Relaxed structures: Pb2ZrTiO6

In Pb2ZrTiO6, every Pb atom was replaced by Ca, Sn or Ba. Each began in the structure of Pb2ZrTiO6, and the atoms and the lattice relaxed within its symmetry.

Sn2ZrTiO6 (P4/mmm), held on the lattice of Pb2ZrTiO6, relaxed in PBEsol (Quantum ESPRESSO):
{"group": "P4/mmm", "cell": {"a": 5.679, "c": 4.056}, "sites": [["O", "1a", 0, 0, 0], ["O", "1c", 0.5, 0.5, 0], ["O", "4k", 0.2585, 0.2585, 0.5], ["Sn", "2f", 0, 0.5, 0], ["Ti", "1d", 0.5, 0.5, 0.5], ["Zr", "1b", 0, 0, 0.5]]}
